Relaxed structures from a DFT study of Fe on Cd's site in CdTe (F-43m)

They can include metastable forms and reference structures, such as a clean host or a free molecule. Learned potentials proposed many of the starting structures, and made any amorphous part.

A periodic cell (Cd26FeTe27, net moment 4 μB), relaxed in r2SCAN+rVV10:
54
Lattice="9.7754 0 -9.7754 0 9.7754 -9.7754 9.7754 9.7754 0" pbc="T T T"
Cd 13.006 13.013 -19.531
Te 11.291 11.311 -18.034
Te 18.002 17.985 -18.005
Te 14.653 14.661 -17.929
Cd 9.773 6.545 -16.306
Cd 13.008 9.814 -16.317
Cd 9.795 13.018 -16.315
Cd 16.291 13.06 -16.289
Te 11.413 8.145 -14.668
Te 8.158 11.398 -14.661
Te 14.662 11.406 -14.664
Te 11.401 14.663 -14.669
Te 17.927 14.664 -14.657
Te 14.664 17.939 -14.662
Cd 6.512 6.532 -13.036
Cd 9.785 9.776 -13.027
Cd 16.318 9.811 -13.008
Cd 6.522 13.037 -13.031
Cd 19.537 13.02 -13.009
Cd 13.039 13.059 -13.033
Te 11.405 4.877 -11.405
Te 8.147 8.141 -11.403
Te 14.667 8.142 -11.415
Te 4.891 11.4 -11.394
Te 11.409 11.405 -11.409
Te 8.149 14.658 -11.404
Te 14.671 14.663 -11.396
Te 18.027 11.317 -11.298
Te 11.325 17.985 -11.32
Cd 3.246 6.543 -9.774
Cd 9.776 6.517 -9.773
Cd 16.308 6.542 -9.769
Cd 6.522 9.776 -9.766
Cd 13.031 9.774 -9.783
Cd 9.776 13.033 -9.774
Cd 16.318 13.015 -9.788
Fe 9.77 19.508 -9.78
Te 14.658 11.396 -8.155
Te 8.145 4.875 -8.144
Te 4.885 8.145 -8.134
Te 11.402 8.141 -8.147
Te 8.14 11.405 -8.141
Te 11.401 14.657 -8.147
Cd 6.546 0.016 -6.541
Cd 6.516 6.517 -6.51
Cd 13.043 6.533 -6.51
Cd 9.767 9.775 -6.52
Cd 13.03 13.033 -6.517
Te 4.886 4.87 -4.889
Te 8.139 8.143 -4.881
Te 11.393 11.395 -4.888
Cd 3.262 6.516 -3.261
Cd 3.235 0.016 -3.229
Cd 9.785 6.544 -3.24

A periodic cell (Cd26FeTe27, charge +2), relaxed in r2SCAN+rVV10 with forces of up to 0.14 eV/Å left:
54
Lattice="9.7754 0 -9.7754 0 9.7754 -9.7754 9.7754 9.7754 0" pbc="T T T"
Te 11.162 11.181 -18.164
Te 18.094 18.121 -18.093
Te 14.661 14.649 -17.933
Cd 16.291 13.036 -16.291
Cd 13.036 16.285 -16.294
Te 11.395 8.161 -14.653
Te 14.664 11.393 -14.663
Te 11.397 14.649 -14.664
Te 17.931 14.649 -14.662
Te 14.663 17.916 -14.666
Te 8.157 11.389 -14.641
Cd 9.778 9.776 -12.991
Cd 13.037 13.034 -13.035
Cd 16.293 16.285 -13.033
Te 11.394 4.897 -11.396
Te 8.137 8.131 -11.414
Te 14.651 8.16 -11.391
Te 4.91 11.391 -11.387
Te 11.408 11.411 -11.409
Te 14.664 14.649 -11.394
Te 8.168 14.663 -11.384
Te 18.155 11.189 -11.169
Te 11.241 18.125 -11.228
Cd 9.775 6.558 -9.776
Cd 6.56 9.777 -9.772
Cd 12.99 9.775 -9.775
Cd 9.775 13.008 -9.772
Fe 9.767 19.476 -9.778
Cd 6.533 3.244 -9.73
Cd 3.252 6.544 -9.739
Te 8.153 4.896 -8.159
Te 4.899 8.161 -8.155
Te 14.639 11.388 -8.162
Te 11.383 14.663 -8.165
Te 11.41 8.129 -8.138
Te 8.143 11.408 -8.139
Cd 9.774 9.773 -6.552
Cd 6.514 0.06 -6.514
Cd 3.258 3.292 -6.519
Cd 9.724 3.252 -6.527
Cd 0.031 6.547 -6.522
Cd 6.509 6.526 -6.502
Cd 3.23 9.761 -6.546
Te 4.888 4.883 -4.888
Te 8.16 8.155 -4.891
Te 11.391 11.389 -4.91
Cd 3.269 0.065 -3.264
Cd 6.521 3.293 -3.252
Cd 3.273 6.525 -3.267
Cd 0.047 3.247 -3.241
Cd 9.758 6.546 -3.241
Cd 6.545 9.756 -3.229
Cd 3.238 3.246 -0.042
Cd 6.53 6.547 -0.029

A periodic cell (Cd26FeTe27, charge +2, net moment 4 μB), relaxed in r2SCAN+rVV10:
54
Lattice="9.7754 0 -9.7754 0 9.7754 -9.7754 9.7754 9.7754 0" pbc="T T T"
Te 11.277 11.271 -18.051
Te 18.011 18.021 -18.01
Te 14.662 14.65 -17.926
Cd 9.789 6.545 -16.29
Cd 13.026 9.789 -16.298
Cd 16.298 13.049 -16.294
Te 11.406 8.15 -14.656
Te 14.663 11.405 -14.662
Te 17.929 14.649 -14.66
Te 11.4 14.65 -14.664
Te 14.664 17.913 -14.663
Te 8.152 11.392 -14.646
Cd 6.517 6.519 -13.035
Cd 9.777 9.779 -13.008
Cd 16.302 9.787 -13.024
Cd 13.032 13.049 -13.027
Te 11.402 4.87 -11.402
Te 8.144 8.122 -11.407
Te 14.655 8.149 -11.406
Te 4.904 11.392 -11.398
Te 11.401 11.403 -11.403
Te 8.153 14.669 -11.398
Te 14.665 14.651 -11.397
Te 18.043 11.277 -11.279
Te 11.318 18.022 -11.313
Cd 6.519 3.25 -9.753
Cd 3.26 6.545 -9.758
Cd 9.775 6.522 -9.775
Cd 16.294 6.546 -9.785
Cd 6.543 9.78 -9.774
Cd 13.007 9.778 -9.776
Cd 9.775 13.045 -9.774
Fe 9.773 19.516 -9.777
Te 14.642 11.389 -8.152
Te 11.397 14.667 -8.152
Te 8.149 4.869 -8.148
Te 11.404 8.121 -8.145
Te 4.894 8.152 -8.144
Te 8.148 11.402 -8.148
Cd 6.51 0.047 -6.507
Cd 3.255 3.286 -6.518
Cd 9.761 3.251 -6.517
Cd 6.515 6.522 -6.514
Cd 13.037 6.521 -6.514
Cd 9.774 9.777 -6.539
Te 4.887 4.881 -4.888
Te 8.144 8.147 -4.893
Te 11.397 11.389 -4.905
Cd 3.27 0.047 -3.267
Cd 0.02 3.249 -3.254
Cd 6.522 3.287 -3.253
Cd 3.262 6.522 -3.26
Cd 9.769 6.546 -3.255
Cd 3.257 3.251 -0.015

A periodic cell (Cd26FeTe27, charge -2, net moment 2 μB), relaxed in r2SCAN+rVV10:
54
Lattice="9.7754 0 -9.7754 0 9.7754 -9.7754 9.7754 9.7754 0" pbc="T T T"
Cd 12.987 12.989 -19.501
Cd 16.346 16.34 -19.495
Te 18.058 18.038 -18.062
Te 11.277 11.28 -18.049
Te 14.658 14.659 -17.933
Cd 16.361 19.491 -16.361
Cd 12.984 9.829 -16.339
Cd 9.826 12.989 -16.338
Cd 16.28 13.053 -16.275
Cd 13.052 16.298 -16.277
Cd 19.493 16.344 -16.347
Te 11.399 8.136 -14.678
Te 8.138 11.4 -14.68
Te 14.664 11.381 -14.663
Te 11.397 14.659 -14.67
Te 17.932 14.663 -14.657
Te 14.663 17.95 -14.663
Cd 13.028 6.535 -13.024
Cd 9.778 9.788 -13.049
Cd 16.343 9.828 -12.982
Cd 6.519 13.035 -13.031
Cd 19.499 12.987 -12.985
Cd 13.053 13.053 -13.047
Cd 9.835 16.336 -12.98
Cd 16.278 16.3 -13.047
Cd 12.964 19.49 -12.964
Te 11.403 4.87 -11.407
Te 8.145 8.145 -11.405
Te 14.676 8.137 -11.399
Te 4.871 11.4 -11.412
Te 11.408 11.404 -11.408
Te 8.142 14.663 -11.408
Te 14.669 14.663 -11.391
Te 18.049 11.279 -11.275
Te 11.265 18.037 -11.266
Cd 9.776 6.513 -9.774
Cd 6.502 9.789 -9.771
Cd 13.05 9.787 -9.773
Cd 16.341 12.987 -9.825
Cd 9.778 13.054 -9.773
Cd 12.98 16.344 -9.829
Te 4.873 8.138 -8.15
Te 8.144 4.87 -8.146
Te 11.405 8.144 -8.145
Te 8.145 11.404 -8.141
Te 14.677 11.402 -8.139
Te 11.409 14.666 -8.14
Cd 3.26 3.262 -6.515
Cd 6.526 6.535 -6.522
Cd 9.776 9.786 -6.495
Te 4.887 4.889 -4.887
Te 8.151 8.135 -4.871
Te 11.411 11.403 -4.871
Fe 0 -0.001 0.001

A periodic cell (Cd26FeTe27, charge -1, net moment 3 μB), relaxed in r2SCAN+rVV10:
54
Lattice="9.7754 0 -9.7754 0 9.7754 -9.7754 9.7754 9.7754 0" pbc="T T T"
Cd 12.979 12.988 -19.504
Cd 16.333 16.343 -19.502
Te 11.282 11.279 -18.045
Te 18.025 18.015 -18.025
Te 14.651 14.656 -17.936
Cd 12.986 9.839 -16.339
Cd 9.824 12.988 -16.347
Cd 16.281 13.061 -16.28
Cd 13.048 16.297 -16.279
Cd 19.505 16.342 -16.33
Cd 16.343 19.516 -16.339
Te 11.406 8.142 -14.676
Te 8.145 11.403 -14.672
Te 14.661 11.395 -14.664
Te 11.393 14.654 -14.674
Te 17.934 14.655 -14.653
Te 14.666 17.935 -14.66
Cd 13.033 6.533 -13.03
Cd 9.779 9.783 -13.044
Cd 16.339 9.839 -12.986
Cd 6.523 13.04 -13.027
Cd 19.506 12.989 -12.978
Cd 13.047 13.061 -13.041
Cd 9.824 16.34 -12.994
Cd 16.286 16.293 -13.039
Cd 12.987 19.515 -12.982
Te 11.408 4.875 -11.409
Te 8.146 8.142 -11.404
Te 14.675 8.142 -11.407
Te 4.878 11.403 -11.406
Te 11.407 11.405 -11.407
Te 8.144 14.672 -11.405
Te 14.674 14.656 -11.387
Te 18.041 11.28 -11.286
Te 11.299 18.016 -11.3
Cd 9.777 6.51 -9.773
Cd 6.507 9.784 -9.771
Cd 13.045 9.782 -9.777
Cd 16.349 12.986 -9.818
Cd 9.776 13.053 -9.774
Cd 12.994 16.344 -9.819
Fe 9.772 19.511 -9.778
Te 8.142 4.875 -8.142
Te 4.875 8.143 -8.143
Te 11.405 8.142 -8.145
Te 8.142 11.405 -8.142
Te 14.671 11.401 -8.144
Te 11.405 14.671 -8.145
Cd 6.521 6.533 -6.517
Cd 9.774 9.783 -6.503
Cd 13.029 13.039 -6.52
Te 4.887 4.885 -4.887
Te 8.143 8.143 -4.874
Te 11.406 11.402 -4.878

A periodic cell (Cd26FeTe27, charge +1, net moment 5 μB), relaxed in r2SCAN+rVV10:
54
Lattice="9.7754 0 -9.7754 0 9.7754 -9.7754 9.7754 9.7754 0" pbc="T T T"
Te 11.275 11.279 -18.053
Te 18.012 18.013 -18.013
Te 14.657 14.66 -17.923
Cd 13.025 9.789 -16.298
Cd 16.296 13.05 -16.294
Te 11.408 8.152 -14.658
Te 8.161 11.39 -14.65
Te 14.661 11.414 -14.663
Te 11.404 14.661 -14.666
Te 17.922 14.663 -14.66
Te 14.663 17.923 -14.663
Cd 6.519 6.532 -13.031
Cd 9.786 9.775 -13.007
Cd 16.301 9.787 -13.027
Cd 13.033 13.051 -13.027
Te 11.4 4.883 -11.402
Te 8.147 8.138 -11.402
Te 14.66 8.149 -11.409
Te 4.899 11.391 -11.392
Te 11.409 11.405 -11.406
Te 8.153 14.652 -11.399
Te 14.668 14.662 -11.401
Te 18.042 11.286 -11.281
Te 11.314 18.013 -11.313
Cd 6.523 3.259 -9.753
Cd 9.777 6.531 -9.774
Cd 6.538 9.775 -9.765
Cd 13.017 9.773 -9.781
Cd 9.776 13.022 -9.775
Fe 9.772 19.518 -9.778
Cd 3.258 6.532 -9.749
Te 14.652 11.39 -8.157
Te 11.396 14.653 -8.153
Te 8.152 4.883 -8.147
Te 11.403 8.138 -8.147
Te 4.889 8.152 -8.14
Te 8.142 11.405 -8.143
Cd 6.522 0.04 -6.515
Cd 3.257 3.265 -6.516
Cd 9.763 3.257 -6.517
Cd 0.024 6.534 -6.516
Cd 6.51 6.517 -6.507
Cd 13.034 6.532 -6.517
Cd 9.767 9.773 -6.537
Te 4.886 4.871 -4.888
Te 8.142 8.149 -4.89
Te 11.39 11.389 -4.899
Cd 3.257 0.04 -3.255
Cd 0.018 3.259 -3.255
Cd 6.518 3.266 -3.258
Cd 3.268 6.516 -3.264
Cd 9.757 6.532 -3.255
Cd 3.255 3.258 -0.016
Cd 6.521 6.531 -0.019

A periodic cell (Cd63FeTe64, charge +1, net moment 5 μB), relaxed in r2SCAN+rVV10:
128
Lattice="-13.0339 0 13.0339 0 13.0339 13.0339 -13.0339 13.0339 0" pbc="T T T"
Cd -3.242 3.243 0.016
Cd -9.789 9.796 0.019
Cd -3.243 0.025 3.245
Cd -0.011 3.242 3.244
Cd -13.016 9.798 3.245
Cd -9.795 13.035 3.24
Cd -6.52 3.261 3.26
Cd -9.774 6.515 3.26
Cd -3.26 6.519 3.261
Cd -6.516 9.774 3.263
Te -4.884 4.878 4.885
Te -8.146 8.14 4.887
Te -11.405 11.413 4.888
Te -14.648 14.65 4.89
Cd -6.516 -0.002 6.517
Cd -9.774 3.261 6.513
Cd -3.259 3.261 6.52
Cd -13.037 6.518 6.517
Cd -6.517 6.513 6.517
Cd -16.289 9.781 6.522
Cd -9.77 9.773 6.519
Cd -3.263 9.773 6.516
Cd -13.027 13.031 6.542
Cd -9.776 16.295 6.525
Te -8.148 4.878 8.149
Te -11.407 8.143 8.147
Te -4.886 8.14 8.147
Te -8.145 11.404 8.147
Te -17.919 14.653 8.148
Te -14.657 17.916 8.148
Te -14.661 11.399 8.152
Te -11.399 14.662 8.153
Cd -9.79 0.025 9.789
Cd -13.021 3.242 9.79
Cd -6.513 3.261 9.774
Cd -16.289 6.524 9.78
Cd -9.772 6.519 9.773
Cd -3.259 6.516 9.774
Cd -19.546 9.782 9.779
Cd -13.031 9.778 9.781
Cd -6.517 9.773 9.771
Cd -0.016 9.796 9.789
Cd -16.287 13.035 9.781
Cd -9.778 13.031 9.78
Cd -3.24 13.034 9.793
Cd -13.035 16.289 9.781
Cd -6.521 16.294 9.78
Cd -9.779 19.553 9.781
Te -11.413 4.88 11.412
Te -14.661 8.144 11.407
Te -8.146 8.142 11.408
Te -17.916 11.4 11.407
Te -11.405 11.401 11.407
Te -4.885 11.412 11.406
Te -21.177 14.649 11.417
Te -14.66 14.656 11.407
Te -8.15 14.661 11.401
Te -17.92 17.916 11.41
Te -11.403 17.915 11.405
Te -14.655 21.18 11.412
Cd -9.79 3.242 13.018
Cd -19.55 6.518 13.031
Cd -13.033 6.533 13.034
Cd -16.287 9.778 13.036
Cd -9.779 9.778 13.032
Cd -3.244 9.795 13.016
Cd -19.528 13.03 13.041
Cd -13.033 13.033 13.034
Cd -6.538 13.03 13.028
Cd -16.287 16.288 13.033
Cd -9.779 16.288 13.035
Cd -13.033 19.535 13.034
Cd -19.551 19.551 13.037
Fe -13.034 26.052 13.033
Te -24.562 14.538 14.536
Te -14.555 24.546 14.552
Te -14.652 4.88 14.657
Te -17.92 8.143 14.661
Te -11.405 8.144 14.662
Te -21.182 11.413 14.663
Te -14.661 11.401 14.662
Te -8.15 11.4 14.662
Te -17.916 14.661 14.668
Te -11.405 14.656 14.661
Te -4.888 14.65 14.652
Te -21.205 17.894 14.663
Te -14.663 17.915 14.663
Te -8.146 17.915 14.658
Te -17.901 21.201 14.66
Te -11.411 21.18 14.657
Cd -9.777 6.525 16.289
Cd -13.035 9.778 16.287
Cd -6.521 9.782 16.289
Cd -16.288 13.031 16.289
Cd -9.78 13.035 16.287
Cd -19.545 16.294 16.289
Cd -13.032 16.289 16.287
Cd -16.286 19.553 16.287
Te -14.659 8.143 17.922
Te -17.921 11.404 17.922
Te -11.405 11.399 17.917
Te -21.204 14.664 17.898
Te -14.667 14.662 17.916
Te -8.147 14.653 17.921
Te -24.436 17.895 17.897
Te -17.921 17.925 17.918
Te -11.409 17.915 17.921
Te -21.178 21.177 17.921
Te -14.659 21.202 17.901
Te -17.898 24.438 17.9
Cd -9.777 9.781 19.546
Cd -19.551 13.04 19.55
Cd -13.04 13.03 19.527
Cd -16.29 16.295 19.544
Cd -26.064 19.552 19.551
Cd -19.55 19.555 19.551
Te -14.661 11.412 21.181
Te -17.898 14.662 21.202
Te -11.417 14.65 21.178
Te -21.178 17.923 21.184
Te -14.663 17.896 21.204
Te -24.441 21.201 21.201
Te -17.921 21.177 21.181
Te -21.202 24.439 21.203
Te -17.895 17.895 24.44
Te -21.199 21.202 24.443
Te -24.547 24.545 24.547
Te -14.539 14.537 24.563

A periodic cell (Cd63FeTe64, net moment 4 μB), relaxed in r2SCAN+rVV10:
128
Lattice="-13.0339 0 13.0339 0 13.0339 13.0339 -13.0339 13.0339 0" pbc="T T T"
Cd -16.255 13.032 3.222
Cd -3.257 6.512 3.258
Cd -6.52 9.776 3.259
Te -4.888 4.884 4.887
Te -8.146 8.141 4.886
Te -11.4 11.406 4.885
Te -14.66 14.664 4.887
Cd -9.776 3.257 6.517
Cd -3.257 3.259 6.517
Cd -6.517 6.513 6.517
Cd -16.291 9.778 6.512
Cd -9.773 9.774 6.514
Cd -3.259 9.774 6.521
Cd -19.55 13.03 6.518
Cd -13.032 13.032 6.516
Te -8.146 4.884 8.146
Te -11.403 8.141 8.144
Te -4.886 8.14 8.148
Te -14.661 11.401 8.146
Te -8.142 11.404 8.144
Te -17.92 14.66 8.148
Te -11.402 14.663 8.145
Te -14.66 17.922 8.148
Cd -6.518 3.258 9.778
Cd -9.775 6.513 9.777
Cd -19.557 9.778 9.778
Cd -13.032 9.771 9.775
Cd -6.512 9.775 9.775
Cd -22.845 13.032 9.813
Cd -16.291 13.031 9.777
Cd -9.774 13.032 9.774
Cd -13.032 16.291 9.776
Cd -16.288 19.553 9.781
Cd -9.775 19.558 9.78
Te -11.407 4.88 11.406
Te -14.663 8.142 11.405
Te -8.141 8.141 11.405
Te -17.921 11.401 11.407
Te -11.403 11.4 11.404
Te -4.882 11.407 11.402
Te -21.182 14.663 11.41
Te -14.662 14.661 11.405
Te -8.145 14.662 11.403
Te -17.922 17.921 11.408
Te -11.403 17.921 11.404
Te -14.658 21.186 11.409
Cd -13.034 6.513 13.034
Cd -22.834 9.804 13.027
Cd -16.293 9.771 13.036
Cd -9.774 9.77 13.034
Cd -19.55 13.032 13.036
Cd -13.034 13.031 13.034
Cd -6.516 13.032 13.032
Cd -22.841 16.264 13.047
Cd -16.292 16.291 13.035
Cd -9.775 16.291 13.033
Cd -19.55 19.549 13.04
Cd -13.033 19.552 13.035
Cd -16.267 22.836 13.041
Fe -13.036 26.052 13.032
Te -24.543 14.578 14.554
Te -14.567 24.512 14.56
Te -14.661 4.88 14.661
Te -17.924 8.142 14.665
Te -11.404 8.141 14.664
Te -21.185 11.409 14.666
Te -14.663 11.4 14.665
Te -8.145 11.401 14.662
Te -17.922 14.663 14.666
Te -11.404 14.661 14.662
Te -4.884 14.663 14.659
Te -21.194 17.911 14.656
Te -14.663 17.92 14.663
Te -8.145 17.921 14.66
Te -17.911 21.191 14.655
Te -11.408 21.188 14.66
Cd -13.034 9.771 16.293
Cd -16.293 13.032 16.294
Cd -9.775 13.031 16.292
Cd -22.845 13.056 16.257
Cd -26.054 16.264 16.261
Cd -19.554 16.297 16.289
Cd -13.035 16.291 16.292
Cd -6.516 16.291 16.29
Cd -22.805 19.55 16.294
Cd -16.29 19.557 16.288
Cd -9.778 19.553 16.288
Cd -19.542 22.812 16.291
Cd -13.042 22.838 16.267
Te -14.663 8.141 17.925
Te -17.923 11.404 17.925
Te -11.406 11.401 17.923
Te -21.195 14.661 17.907
Te -14.665 14.662 17.923
Te -8.145 14.659 17.921
Te -24.443 17.91 17.907
Te -17.922 17.927 17.916
Te -11.406 17.921 17.921
Te -21.178 21.186 17.921
Te -14.656 21.191 17.91
Te -17.901 24.451 17.904
Cd -19.551 13.041 19.55
Cd -13.035 13.032 19.552
Cd -22.808 16.299 19.551
Cd -16.293 16.299 19.551
Cd -26.061 19.549 19.551
Cd -19.55 19.555 19.551
Cd -13.039 19.55 19.55
Cd -22.808 22.812 19.557
Te -14.666 11.405 21.184
Te -17.907 14.661 21.194
Te -11.407 14.664 21.182
Te -21.178 17.926 21.185
Te -14.658 17.912 21.193
Te -24.444 21.19 21.191
Te -17.923 21.186 21.18
Te -21.198 24.451 21.199
Cd -16.258 13.054 22.843
Cd -19.547 16.297 22.813
Cd -13.047 16.266 22.839
Cd -16.296 19.551 22.808
Cd -26.057 22.837 22.835
Te -17.907 17.911 24.446
Te -21.19 21.192 24.448
Te -14.56 14.58 24.545
Te -24.535 24.513 24.542
Cd -16.261 16.264 26.054
Cd -19.55 19.55 26.062

A periodic cell (Cd63FeTe64, charge -1, net moment 3 μB), relaxed in r2SCAN+rVV10:
128
Lattice="-13.0339 0 13.0339 0 13.0339 13.0339 -13.0339 13.0339 0" pbc="T T T"
Te -4.888 4.884 4.886
Te -8.149 8.143 4.885
Te -11.403 11.404 4.87
Te -14.663 14.664 4.87
Cd -6.517 6.517 6.516
Cd -9.783 9.784 6.504
Cd -13.034 13.035 6.492
Cd -16.283 16.284 6.505
Te -8.146 4.884 8.145
Te -11.4 8.143 8.143
Te -4.886 8.143 8.147
Te -14.662 11.406 8.137
Te -8.144 11.401 8.143
Te -17.923 14.666 8.141
Te -11.406 14.66 8.141
Te -14.666 17.922 8.143
Cd -9.781 6.507 9.781
Cd -13.037 9.772 9.77
Cd -6.505 9.784 9.781
Cd -16.298 13.03 9.77
Cd -9.771 13.036 9.772
Cd -19.56 16.284 9.783
Cd -13.032 16.296 9.772
Cd -16.283 19.56 9.785
Te -11.403 4.873 11.402
Te -14.662 8.14 11.406
Te -8.142 8.144 11.4
Te -17.93 11.406 11.406
Te -11.403 11.4 11.403
Te -4.871 11.404 11.403
Te -21.196 14.664 11.404
Te -14.666 14.662 11.402
Te -8.14 14.661 11.406
Te -17.924 17.922 11.402
Te -11.409 17.928 11.409
Te -14.665 21.198 11.403
Cd -13.034 6.494 13.033
Cd -16.298 9.772 13.031
Cd -9.77 9.772 13.037
Cd -19.575 13.035 13.034
Cd -13.034 13.033 13.034
Cd -6.492 13.035 13.034
Cd -16.295 16.295 13.036
Cd -9.773 16.296 13.031
Cd -19.553 19.549 13.043
Cd -13.034 19.58 13.034
Fe -13.035 26.055 13.033
Cd -22.868 16.236 13.078
Cd -16.243 22.861 13.079
Te -24.555 14.543 14.545
Te -14.55 24.544 14.55
Te -14.664 4.873 14.664
Te -17.925 8.143 14.668
Te -11.405 8.14 14.662
Te -21.197 11.404 14.664
Te -14.665 11.4 14.665
Te -8.137 11.406 14.663
Te -17.926 14.66 14.662
Te -11.402 14.661 14.665
Te -4.87 14.663 14.664
Te -21.195 17.905 14.653
Te -14.659 17.928 14.659
Te -8.143 17.921 14.666
Te -17.911 21.189 14.656
Te -11.403 21.198 14.665
Cd -22.864 13.083 16.238
Cd -26.022 16.236 16.232
Cd -13.079 22.861 16.243
Cd -16.236 26.023 16.237
Cd -16.285 6.506 16.286
Cd -19.563 9.784 16.285
Cd -13.03 9.772 16.298
Cd -16.295 13.035 16.297
Cd -9.77 13.03 16.297
Cd -19.559 16.294 16.292
Cd -13.036 16.295 16.294
Cd -6.506 16.283 16.283
Cd -22.808 19.54 16.292
Cd -16.293 19.558 16.293
Cd -9.786 19.559 16.283
Cd -19.541 22.808 16.296
Te -14.667 8.143 17.925
Te -17.924 11.401 17.924
Te -11.405 11.406 17.931
Te -21.193 14.655 17.908
Te -14.661 14.661 17.927
Te -8.142 14.664 17.925
Te -24.448 17.905 17.906
Te -17.92 17.918 17.92
Te -11.402 17.921 17.924
Te -21.181 21.176 17.92
Te -14.654 21.189 17.911
Te -17.907 24.447 17.908
Cd -19.552 13.043 19.55
Cd -22.809 16.294 19.542
Cd -26.059 19.548 19.548
Cd -16.295 22.807 19.542
Cd -16.285 9.784 19.563
Cd -13.033 13.035 19.576
Cd -16.292 16.294 19.56
Cd -9.783 16.283 19.56
Cd -19.55 19.548 19.551
Cd -13.042 19.549 19.553
Cd -22.806 22.807 19.56
Cd -19.55 26.058 19.551
Te -14.665 11.404 21.197
Te -17.91 14.654 21.191
Te -11.403 14.664 21.198
Te -21.181 17.917 21.181
Te -14.652 17.905 21.195
Te -24.446 21.189 21.19
Te -17.92 21.177 21.181
Te -21.194 24.448 21.194
Cd -19.541 16.294 22.81
Cd -16.293 19.539 22.809
Cd -22.808 19.557 22.809
Cd -19.56 22.807 22.806
Cd -16.24 13.082 22.863
Cd -13.078 16.236 22.868
Cd -26.023 22.861 22.858
Cd -22.865 26.024 22.866
Te -17.905 17.904 24.449
Te -21.19 21.189 24.448
Te -14.547 14.543 24.553
Te -24.551 24.545 24.551
Cd -16.232 16.234 26.023
Cd -22.859 22.861 26.023
Cd -19.547 19.548 26.06

A periodic cell (Cd26FeTe27, charge +1, net moment 5 μB), relaxed in HSE06:
54
Lattice="9.7754 0 -9.7754 0 9.7754 -9.7754 9.7754 9.7754 0" pbc="T T T"
Te 11.29 11.288 -18.038
Te 18.007 18.005 -18.009
Te 14.659 14.66 -17.929
Cd 13.03 9.776 -16.294
Cd 16.296 13.046 -16.295
Te 11.407 8.15 -14.657
Te 8.16 11.393 -14.65
Te 14.662 11.407 -14.663
Te 11.399 14.66 -14.665
Te 17.928 14.661 -14.661
Te 14.663 17.927 -14.663
Cd 6.522 6.53 -13.028
Cd 9.785 9.775 -13.01
Cd 13.033 13.047 -13.027
Te 11.401 4.888 -11.402
Te 8.147 8.138 -11.401
Te 14.659 8.148 -11.408
Te 4.899 11.393 -11.393
Te 11.409 11.405 -11.405
Te 8.151 14.653 -11.4
Te 14.666 14.661 -11.395
Te 18.029 11.294 -11.295
Te 11.319 18.006 -11.316
Cd 9.777 6.53 -9.773
Cd 6.536 9.775 -9.766
Cd 13.018 9.774 -9.78
Cd 9.775 13.024 -9.774
Fe 9.772 19.527 -9.778
Cd 6.52 3.263 -9.744
Cd 3.262 6.526 -9.741
Te 14.652 11.392 -8.157
Te 11.397 14.652 -8.152
Te 8.15 4.888 -8.147
Te 11.403 8.138 -8.148
Te 4.892 8.15 -8.142
Te 8.142 11.405 -8.143
Cd 6.518 0.049 -6.512
Cd 3.258 3.266 -6.515
Cd 9.753 3.261 -6.516
Cd 0.031 6.527 -6.513
Cd 6.51 6.517 -6.507
Cd 13.032 6.53 -6.519
Cd 9.768 9.773 -6.535
Te 4.886 4.873 -4.889
Te 8.142 8.148 -4.892
Te 11.391 11.392 -4.9
Cd 3.261 0.049 -3.259
Cd 0.027 3.263 -3.257
Cd 6.518 3.268 -3.258
Cd 3.268 6.517 -3.264
Cd 9.749 6.527 -3.259
Cd 6.521 9.775 -3.255
Cd 3.257 3.261 -0.026
Cd 6.516 6.526 -0.028

A periodic cell (Cd26FeTe27, net moment 4 μB), relaxed in HSE06:
54
Lattice="9.7754 0 -9.7754 0 9.7754 -9.7754 9.7754 9.7754 0" pbc="T T T"
Cd 13.01 13.019 -19.538
Te 11.332 11.315 -18.005
Te 17.961 17.978 -17.98
Te 14.655 14.66 -17.931
Cd 9.775 6.543 -16.305
Cd 13.016 9.806 -16.31
Cd 9.788 13.02 -16.315
Cd 16.289 13.054 -16.288
Te 11.409 8.147 -14.666
Te 8.156 11.399 -14.662
Te 14.662 11.403 -14.664
Te 11.397 14.662 -14.668
Te 17.929 14.663 -14.658
Te 14.664 17.936 -14.662
Cd 9.768 3.246 -13.009
Cd 6.513 6.532 -13.035
Cd 9.782 9.777 -13.028
Cd 16.31 9.803 -13.016
Cd 6.521 13.035 -13.031
Cd 13.04 13.054 -13.034
Te 11.406 4.885 -11.407
Te 8.148 8.141 -11.402
Te 14.666 8.145 -11.41
Te 4.889 11.399 -11.395
Te 11.409 11.404 -11.408
Te 8.148 14.657 -11.405
Te 14.669 14.661 -11.394
Te 17.986 11.322 -11.326
Te 11.368 17.979 -11.344
Cd 6.54 3.245 -9.781
Cd 3.252 6.537 -9.77
Cd 9.776 6.518 -9.773
Cd 16.302 6.536 -9.773
Cd 6.52 9.777 -9.768
Cd 13.032 9.776 -9.78
Cd 9.776 13.034 -9.774
Fe 9.77 19.508 -9.78
Te 14.661 11.397 -8.154
Te 8.144 4.885 -8.142
Te 4.885 8.147 -8.139
Te 11.402 8.14 -8.148
Te 8.141 11.404 -8.141
Te 11.402 14.655 -8.145
Cd 6.534 0.016 -6.53
Cd 6.514 6.522 -6.509
Cd 13.042 6.532 -6.511
Cd 9.77 9.776 -6.519
Cd 13.032 13.032 -6.516
Te 4.887 4.873 -4.888
Te 8.142 8.145 -4.882
Te 11.394 11.397 -4.888
Cd 3.264 6.522 -3.262
Cd 3.246 0.016 -3.241
Cd 9.782 6.543 -3.241
